Relaxed structures: Sc5InN6

In Sc5InN6, one N atom in 12 (site 3 of 4) was replaced by C, O or S. All runs used one cell of 24 atoms, in which the atoms and the lattice relaxed.

C substituting for N (site 3 of 4) in Sc5InN6 (P2/m), 1 in 12, spin-polarized, relaxed in PBE (VASP):
{"group": "C2/m", "cell": {"a": 11.17, "b": 6.463, "c": 9.657, "beta": 124.99}, "sites": [["C", "2d", 0, 0.5, 0.5], ["In", "4i", 0.2486, 0.5, 0.9982], ["N", "2c", 0, 0, 0.5], ["N", "4f", 0.25, 0.25, 0.5], ["N", "4i", 0.0072, 0, 0.1703], ["N", "4i", 0.0079, 0.5, 0.1698], ["N", "8j", 0.2497, 0.2511, 0.1724], ["Sc", "4g", 0, 0.2518, 0], ["Sc", "4i", 0.2491, 0, 0.3326], ["Sc", "4i", 0.2492, 0, 0.6649], ["Sc", "8j", 0.0007, 0.2483, 0.333]]}

O substituting for N (site 3 of 4) in Sc5InN6 (P2/m), 1 in 12, relaxed in PBE (VASP):
{"group": "C2/m", "cell": {"a": 11.142, "b": 6.437, "c": 9.621, "beta": 125.13}, "sites": [["In", "4i", 0.249, 0.5, 0.9997], ["N", "2c", 0, 0, 0.5], ["N", "4f", 0.25, 0.25, 0.5], ["N", "4i", 0.0067, 0.5, 0.1715], ["N", "4i", 0.0078, 0, 0.173], ["N", "8j", 0.2481, 0.2518, 0.8252], ["O", "2d", 0, 0.5, 0.5], ["Sc", "4g", 0, 0.2519, 0], ["Sc", "4i", 0.2467, 0, 0.3315], ["Sc", "4i", 0.2488, 0, 0.6645], ["Sc", "8j", 0.0016, 0.2458, 0.332]]}

S substituting for N (site 3 of 4) in Sc5InN6 (P2/m), 1 in 12, relaxed in PBE (VASP):
{"group": "C2/m", "cell": {"a": 11.319, "b": 6.53, "c": 9.749, "beta": 125.13}, "sites": [["In", "4i", 0.2443, 0.5, 0.9944], ["N", "2c", 0, 0, 0.5], ["N", "4f", 0.25, 0.25, 0.5], ["N", "4i", 0.0044, 0, 0.1669], ["N", "4i", 0.0081, 0.5, 0.1692], ["N", "8j", 0.2495, 0.2507, 0.1712], ["S", "2d", 0, 0.5, 0.5], ["Sc", "4g", 0, 0.257, 0], ["Sc", "4i", 0.2357, 0, 0.3216], ["Sc", "4i", 0.2479, 0, 0.6623], ["Sc", "8j", 0.0002, 0.2351, 0.3232]]}
